Relaxed structures: Cd

Hydrostatic pressure was applied to Cd. The atoms and the lattice relaxed at each pressure.

Cd (P63/mmc), relaxed in r2SCAN (VASP):
{"group": "P6_3/mmc", "cell": {"a": 2.963, "c": 5.791}, "sites": [["Cd", "2c", "1/3", "2/3", 0.25]]}

Cd (P63/mmc), relaxed in PBEsol+D3(BJ) (GPAW):
{"group": "P6_3/mmc", "cell": {"a": 2.898, "c": 5.417}, "sites": [["Cd", "2c", "1/3", "2/3", 0.25]]}

Cd (P63/mmc), relaxed in MS2 (VASP):
{"group": "P6_3/mmc", "cell": {"a": 2.95, "c": 5.636}, "sites": [["Cd", "2c", "1/3", "2/3", 0.25]]}

Cd (P63/mmc), at 1 GPa, relaxed in r2SCAN (VASP):
{"group": "P6_3/mmc", "cell": {"a": 2.952, "c": 5.724}, "sites": [["Cd", "2c", "1/3", "2/3", 0.25]]}

Cd (P63/mmc), at 1 GPa, relaxed in PBEsol (Quantum ESPRESSO):
{"group": "P6_3/mmc", "cell": {"a": 2.929, "c": 5.605}, "sites": [["Cd", "2c", "1/3", "2/3", 0.25]]}

Cd (P63/mmc), at 1 GPa, relaxed in PBEsol+D3(BJ) (GPAW):
{"group": "P6_3/mmc", "cell": {"a": 2.891, "c": 5.369}, "sites": [["Cd", "2c", "1/3", "2/3", 0.25]]}

Cd (P63/mmc), at 1 GPa, relaxed in MS2 (VASP):
{"group": "P6_3/mmc", "cell": {"a": 2.941, "c": 5.576}, "sites": [["Cd", "2c", "1/3", "2/3", 0.25]]}

Cd (P63/mmc), at 1 GPa, relaxed in WC (SIESTA):
{"group": "P6_3/mmc", "cell": {"a": 2.942, "c": 5.428}, "sites": [["Cd", "2c", "1/3", "2/3", 0.25]]}

Cd (P63/mmc), at 2 GPa, relaxed in r2SCAN (VASP):
{"group": "P6_3/mmc", "cell": {"a": 2.941, "c": 5.667}, "sites": [["Cd", "2c", "1/3", "2/3", 0.25]]}

Cd (P63/mmc), at 2 GPa, relaxed in PBEsol (Quantum ESPRESSO):
{"group": "P6_3/mmc", "cell": {"a": 2.921, "c": 5.551}, "sites": [["Cd", "2c", "1/3", "2/3", 0.25]]}

Cd (P63/mmc), at 2 GPa, relaxed in PBEsol+D3(BJ) (GPAW):
{"group": "P6_3/mmc", "cell": {"a": 2.883, "c": 5.332}, "sites": [["Cd", "2c", "1/3", "2/3", 0.25]]}

Cd (P63/mmc), at 2 GPa, relaxed in MS2 (VASP):
{"group": "P6_3/mmc", "cell": {"a": 2.934, "c": 5.508}, "sites": [["Cd", "2c", "1/3", "2/3", 0.25]]}

Cd (P63/mmc), at 2 GPa, relaxed in WC (SIESTA):
{"group": "P6_3/mmc", "cell": {"a": 2.933, "c": 5.396}, "sites": [["Cd", "2c", "1/3", "2/3", 0.25]]}

Cd (P63/mmc), at 3 GPa, relaxed in r2SCAN (VASP):
{"group": "P6_3/mmc", "cell": {"a": 2.933, "c": 5.61}, "sites": [["Cd", "2c", "1/3", "2/3", 0.25]]}

Cd (P63/mmc), at 3 GPa, relaxed in PBEsol (Quantum ESPRESSO):
{"group": "P6_3/mmc", "cell": {"a": 2.915, "c": 5.494}, "sites": [["Cd", "2c", "1/3", "2/3", 0.25]]}

Cd (P63/mmc), at 3 GPa, relaxed in PBEsol+D3(BJ) (GPAW):
{"group": "P6_3/mmc", "cell": {"a": 2.875, "c": 5.301}, "sites": [["Cd", "2c", "1/3", "2/3", 0.25]]}

Cd (P63/mmc), at 3 GPa, relaxed in MS2 (VASP):
{"group": "P6_3/mmc", "cell": {"a": 2.93, "c": 5.436}, "sites": [["Cd", "2c", "1/3", "2/3", 0.25]]}

Cd (P63/mmc), at 3 GPa, relaxed in WC (SIESTA):
{"group": "P6_3/mmc", "cell": {"a": 2.925, "c": 5.367}, "sites": [["Cd", "2c", "1/3", "2/3", 0.25]]}

Cd (P63/mmc), at 4 GPa, relaxed in PBEsol+D3(BJ) (GPAW) (doubtful: the cell's symmetry or starting geometry may have kept it from a lower structure):
{"group": "P6_3/mmc", "cell": {"a": 2.953, "c": 4.895}, "sites": [["Cd", "2c", "1/3", "2/3", 0.25]]}

Cd (P63/mmc), at 4 GPa, relaxed in MS2 (VASP) (doubtful: the cell's symmetry or starting geometry may have kept it from a lower structure):
{"group": "P6_3/mmc", "cell": {"a": 3.034, "c": 4.924}, "sites": [["Cd", "2c", "1/3", "2/3", 0.25]]}

Cd (P63/mmc), at 4 GPa, relaxed in WC (SIESTA) (doubtful: the cell's symmetry or starting geometry may have kept it from a lower structure):
{"group": "P6_3/mmc", "cell": {"a": 3.004, "c": 4.972}, "sites": [["Cd", "2c", "1/3", "2/3", 0.25]]}
